Relaxed structures: Ru2Co8In5Ga

In Ru2Co8In5Ga, every Ru atom was replaced by Cr or Cu. Each began in the structure of Ru2Co8In5Ga, and the atoms and the lattice relaxed within its symmetry.

Ru2Co8In5Ga (I4/mmm), spin-polarized, relaxed in r2SCAN (VASP):
{"group": "I4/mmm", "cell": {"a": 4.306, "c": 24.529}, "sites": [["Co", "8g", 0, 0.5, 0.0587], ["Co", "8g", 0, 0.5, 0.194], ["Ga", "2a", 0, 0, 0], ["In", "2b", 0, 0, 0.5], ["In", "4e", 0, 0, 0.124], ["In", "4e", 0, 0, 0.3748], ["Ru", "4e", 0, 0, 0.25]]}

Cr2Co8In5Ga (I4/mmm), spin-polarized, relaxed in PBEsol (VASP):
{"group": "I4/mmm", "cell": {"a": 4.185, "c": 24.279}, "sites": [["Co", "8g", 0, 0.5, 0.0604], ["Co", "8g", 0, 0.5, 0.198], ["Cr", "4e", 0, 0, 0.2499], ["Ga", "2a", 0, 0, 0], ["In", "2b", 0, 0, 0.5], ["In", "4e", 0, 0, 0.1288], ["In", "4e", 0, 0, 0.3705]]}

Cu2Co8In5Ga (I4/mmm), spin-polarized, relaxed in PBEsol (VASP):
{"group": "I4/mmm", "cell": {"a": 4.267, "c": 23.315}, "sites": [["Co", "8g", 0, 0.5, 0.0612], ["Co", "8g", 0, 0.5, 0.1974], ["Cu", "4e", 0, 0, 0.2499], ["Ga", "2a", 0, 0, 0], ["In", "2b", 0, 0, 0.5], ["In", "4e", 0, 0, 0.1299], ["In", "4e", 0, 0, 0.3691]]}
